Rb2K3LiO2Te (Pmm2)

Rb2K3LiO2Te was built from Rb5AgO2Te (P4/mmm) by replacing 60% of the Rb by K in an ordered pattern, then replacing Ag by Li.

We optimised the atoms and lattice with plane-wave r2SCAN in our DFT code, keeping the symmetry. We then ran the hybrid HSE06 (VASP) on the result. For comparison we relaxed it with PBEsol (our DFT code) and the machine-learned potential SevenNet-0.

Computing times, on virtual CPUs of a shared AMD EPYC server
Method | k-points | One run
r2SCAN (our DFT code) | 5×5×3 | 58 s on 1 CPU
PBEsol (our DFT code) | 5×5×3 | 29 s on 1 CPU
r2SCAN+D4 (our DFT code) | 5×5×3 | 1.9 min on 1 CPU
SCAN+rVV10 (VASP) | 5×5×3 | not given
RS-DDH (VASP) | 3×3×2 | not given
HSE06 (VASP) | 3×3×2 | not given
SevenNet-0 | n/a | under 1 s on 1 CPU
One run is the wall time to compute the 9-atom cell from scratch, at fixed geometry with those k-points, plus any analysis of its bands, orbitals and charges, which differs between methods. One run of RS-DDH (VASP) leaves out the run for its permittivity. Semilocal runs correct the energies, forces and stresses of HSE06 (VASP) for a coarse k-mesh, and a single run's time leaves them out.

Spin-orbit coupling is left out of the properties listed below, though the crystal holds Te. The HSE06 k-mesh is coarse, which can put its gap about 0.05 eV off.

Band gap (eV): r2SCAN gives 1.25, HSE06 gives 2.09, PBEsol gives 1.00
Formation energy (eV/atom): r2SCAN gives −1.283, PBEsol gives −1.149, SevenNet-0 gives −1.160
Volume per atom (Å³): r2SCAN gives 30.45, PBEsol gives 29.70, SevenNet-0 gives 30.63
Bulk modulus (GPa): PBEsol gives 22, SevenNet-0 gives 20
Harmonic-mean electron mass (m_e): r2SCAN gives 0.443, HSE06 gives 0.434, PBEsol gives 0.379
Shear modulus (GPa): PBEsol gives 8, SevenNet-0 gives 6

In r2SCAN the gap is direct; the valence edge is mainly O p. The hybrid RS-DDH in the program VASP disagrees on the band gap, giving 3.18 eV.

At 0 K, r2SCAN finds no imaginary vibration at the zone centre.

The crystal is orthorhombic, Pmm2 (No. 25), with a = 5.304 Å, b = 5.450 Å, c = 9.480 Å. Its sites are O 1a (0, 0, 0.691), 1a (0, 0, 0.317); Rb 1a (0, 0, 0.996), 1b (0, 1/2, 0.263); K 1c (1/2, 0, 0.740), 1c (1/2, 0, 0.257), 1b (0, 1/2, 0.738); Li 1a (0, 0, 0.504); Te 1d (1/2, 1/2, 0.993).